Relaxed structures: AgCu2Al5

In AgCu2Al5, one Al atom in 15 (next to 3 Ag, 5 Al and 5 Cu) was replaced by Ga or Ge. All runs used one cell of 24 atoms, in which the atoms and the lattice relaxed.

AgCu2Al5 (Cm), relaxed in r2SCAN (VASP):
{"group": "Cm", "cell": {"a": 8.95, "b": 2.846, "c": 9.426, "beta": 101.29}, "sites": [["Ag", "2a", 0.4884, 0.5, 0.4928], ["Al", "2a", 0.0201, 0, 0.0293], ["Al", "2a", 0.2347, 0, 0.3442], ["Al", "2a", 0.2415, 0.5, 0.6193], ["Al", "2a", 0.2591, 0, 0.8889], ["Al", "2a", 0.4989, 0, 0.76], ["Cu", "2a", 0.262, 0.5, 0.1211], ["Cu", "2a", 0.4953, 0, 0.2444]]}

AgCu2Al5 (Cm), relaxed in PBEsol (GPAW):
{"group": "Cm", "cell": {"a": 8.908, "b": 2.857, "c": 9.498, "beta": 101.35}, "sites": [["Ag", "2a", 0.4886, 0.5, 0.4918], ["Al", "2a", 0.0203, 0, 0.0322], ["Al", "2a", 0.2367, 0, 0.3437], ["Al", "2a", 0.24, 0.5, 0.6167], ["Al", "2a", 0.2582, 0, 0.8896], ["Al", "2a", 0.4979, 0, 0.7582], ["Cu", "2a", 0.2623, 0.5, 0.1216], ["Cu", "2a", 0.496, 0, 0.2463]]}

Ga substituting for Al (next to 3 Ag, 5 Al and 5 Cu) in AgCu2Al5 (Cm), 1 in 15, relaxed in r2SCAN (VASP):
24
Lattice="-4.4857 4.2645 0.0488 4.4857 4.2645 -0.0488 1.7318 0 -9.2687" pbc="T T T"
Al 1.86 2.843 -8.999
Al -2.632 4.264 -8.966
Al 1.86 5.686 -8.999
Cu 3.877 4.264 -8.178
Cu -0.614 2.841 -8.134
Cu -0.614 5.688 -8.134
Cu 1.254 1.423 -7.005
Cu 1.275 4.264 -7.002
Cu 1.254 7.106 -7.005
Al 3.245 2.84 -6.105
Al 3.245 5.689 -6.105
Ga -1.248 4.264 -6.044
Ag 0.799 2.835 -4.692
Ag 5.236 4.264 -4.732
Ag 0.799 5.694 -4.692
Al -1.656 2.849 -3.495
Al 2.825 4.264 -3.544
Al -1.656 5.68 -3.495
Al 0.406 1.424 -2.225
Al 0.404 4.264 -2.226
Al 0.406 7.105 -2.225
Al 2.513 2.84 -1.061
Al 2.513 5.689 -1.061
Al -1.973 4.264 -1.004

Ga substituting for Al (next to 3 Ag, 5 Al and 5 Cu) in AgCu2Al5 (Cm), 1 in 15, relaxed in PBEsol (GPAW):
24
Lattice="-4.4606 4.2835 0.0582 4.4606 4.2835 -0.0582 1.7407 0 -9.3354" pbc="T T T"
Al 1.866 2.855 -9.036
Al -2.599 4.284 -8.99
Al 1.866 5.712 -9.036
Cu -0.591 2.852 -8.186
Cu 3.874 4.284 -8.238
Cu -0.591 5.715 -8.186
Cu 1.263 1.429 -7.036
Cu 1.283 4.284 -7.036
Cu 1.263 7.138 -7.036
Al 3.254 2.855 -6.157
Al 3.254 5.712 -6.157
Ga -1.208 4.284 -6.092
Ag 5.225 4.284 -4.785
Ag 0.802 2.849 -4.736
Ag 0.802 5.719 -4.736
Al 2.808 4.284 -3.599
Al -1.648 2.861 -3.541
Al -1.648 5.706 -3.541
Al 0.403 1.429 -2.256
Al 0.399 4.284 -2.259
Al 0.403 7.138 -2.256
Al 2.493 2.854 -1.068
Al 2.493 5.713 -1.068
Al -1.966 4.284 -0.999

Ge substituting for Al (next to 3 Ag, 5 Al and 5 Cu) in AgCu2Al5 (Cm), 1 in 15, relaxed in r2SCAN (VASP):
24
Lattice="-4.4598 4.2623 0.053 4.4598 4.2623 -0.053 1.7294 0 -9.3752" pbc="T T T"
Al 1.847 2.841 -9.101
Al -2.631 4.262 -9.072
Al 1.847 5.683 -9.101
Cu 3.85 4.262 -8.273
Cu -0.612 2.834 -8.237
Cu -0.612 5.691 -8.237
Cu 1.25 1.426 -7.087
Cu 1.272 4.262 -7.086
Cu 1.25 7.099 -7.087
Al 3.239 2.846 -6.18
Al 3.239 5.679 -6.18
Ge -1.228 4.262 -6.138
Ag 5.205 4.262 -4.783
Ag 0.829 2.825 -4.743
Ag 0.829 5.699 -4.743
Al 2.819 4.262 -3.576
Al -1.635 2.846 -3.524
Al -1.635 5.679 -3.524
Al 0.402 4.262 -2.252
Al 0.406 1.422 -2.246
Al 0.406 7.102 -2.246
Al 2.49 2.843 -1.072
Al 2.49 5.682 -1.072
Al -1.97 4.262 -1.006

Ge substituting for Al (next to 3 Ag, 5 Al and 5 Cu) in AgCu2Al5 (Cm), 1 in 15, relaxed in PBEsol (GPAW):
24
Lattice="-4.4483 4.278 0.0608 4.4483 4.278 -0.0608 1.741 0 -9.4088" pbc="T T T"
Al 1.859 2.851 -9.111
Al -2.607 4.278 -9.072
Al 1.859 5.705 -9.111
Cu -0.592 2.849 -8.254
Cu 3.858 4.278 -8.299
Cu -0.592 5.707 -8.254
Cu 1.258 1.43 -7.095
Cu 1.278 4.278 -7.094
Cu 1.258 7.126 -7.095
Al 3.251 2.856 -6.207
Ge -1.205 4.278 -6.154
Al 3.251 5.7 -6.207
Ag 0.833 2.837 -4.772
Ag 5.204 4.278 -4.82
Ag 0.833 5.719 -4.772
Al -1.629 2.859 -3.561
Al 2.811 4.278 -3.614
Al -1.629 5.697 -3.561
Al 0.404 1.428 -2.27
Al 0.401 4.278 -2.274
Al 0.404 7.128 -2.27
Al 2.481 2.853 -1.074
Al 2.481 5.704 -1.074
Al -1.967 4.278 -1.001
